Relaxed structures: TaSe2

The amount of Ge in TaSe2 was varied, by putting it in place of one Se atom (site 2 of 4) in cells of 36 and 12 atoms. In each cell the atoms and the lattice relaxed.

Ge substituting for Se (site 2 of 4) in TaSe2 (P63mc), 4.17% Ge, relaxed in r2SCAN+rVV10:
{"group": "P31m", "cell": {"a": 6.017, "c": 25.516}, "sites": [["Ge", "1a", 0, 0, 0.4502], ["Se", "1a", 0, 0, 0.0658], ["Se", "1a", 0, 0, 0.5556], ["Se", "1a", 0, 0, 0.9363], ["Se", "2b", "1/3", "2/3", 0.0658], ["Se", "2b", "1/3", "2/3", 0.4342], ["Se", "2b", "1/3", "2/3", 0.5688], ["Se", "2b", "1/3", "2/3", 0.9362], ["Se", "3c", 0, 0.3311, 0.6843], ["Se", "3c", 0, 0.3323, 0.8139], ["Se", "3c", 0, 0.6685, 0.1857], ["Se", "3c", 0, 0.67, 0.3152], ["Ta", "3c", 0, 0.3334, 0.0012], ["Ta", "3c", 0, 0.3375, 0.2502], ["Ta", "3c", 0, 0.6339, 0.5012], ["Ta", "3c", 0, 0.6642, 0.7492]]}

Ge substituting for Se (site 2 of 4) in TaSe2 (P63mc), 4.17% Ge, relaxed in rVV10:
{"group": "P31m", "cell": {"a": 6.095, "c": 25.563}, "sites": [["Ge", "1a", 0, 0, 0.5524], ["Se", "1a", 0, 0, 0.0647], ["Se", "1a", 0, 0, 0.4431], ["Se", "1a", 0, 0, 0.933], ["Se", "2b", "1/3", "2/3", 0.0648], ["Se", "2b", "1/3", "2/3", 0.43], ["Se", "2b", "1/3", "2/3", 0.5672], ["Se", "2b", "1/3", "2/3", 0.9329], ["Se", "3c", 0, 0.3299, 0.6835], ["Se", "3c", 0, 0.3322, 0.8153], ["Se", "3c", 0, 0.6674, 0.185], ["Se", "3c", 0, 0.6689, 0.3169], ["Ta", "3c", 0, 0.3352, 0.2508], ["Ta", "3c", 0, 0.3657, 0.4989], ["Ta", "3c", 0, 0.6638, 0.7497], ["Ta", "3c", 0, 0.6665, 0.9987]]}

Ge substituting for Se (site 2 of 4) in TaSe2 (P63mc), 12.5% Ge, relaxed in r2SCAN+rVV10:
12
Lattice="3.4475 0 0 -1.7238 -2.9856 0 0 0 -24.9957" pbc="T T T"
Ta 1.709 -0.492 -24.849
Se 1.709 -2.483 -23.191
Se -0.015 -1.487 -20.15
Ta 1.709 -0.492 -18.515
Se -0.015 -1.487 -16.868
Ge -0.015 -1.487 -14.444
Ta 1.709 -0.492 -12.703
Se -0.015 -1.487 -11.083
Se 1.709 -0.492 -7.938
Ta -0.015 -1.487 -6.274
Se 1.709 -0.492 -4.619
Se 1.709 -2.483 -1.515

Ge substituting for Se (site 2 of 4) in TaSe2 (P63mc), 12.5% Ge, relaxed in rVV10:
12
Lattice="3.4961 0 0 -1.7481 -3.0278 0 0 0 -25.2163" pbc="T T T"
Ta 1.733 -0.499 -25.081
Se 1.733 -2.518 -23.393
Se -0.015 -1.508 -20.395
Ta 1.733 -0.499 -18.727
Se -0.015 -1.508 -17.051
Ge -0.015 -1.508 -14.547
Ta 1.733 -0.499 -12.773
Se -0.015 -1.508 -11.114
Se 1.733 -0.499 -8.006
Ta -0.015 -1.508 -6.311
Se 1.733 -0.499 -4.625
Se 1.733 -2.518 -1.558
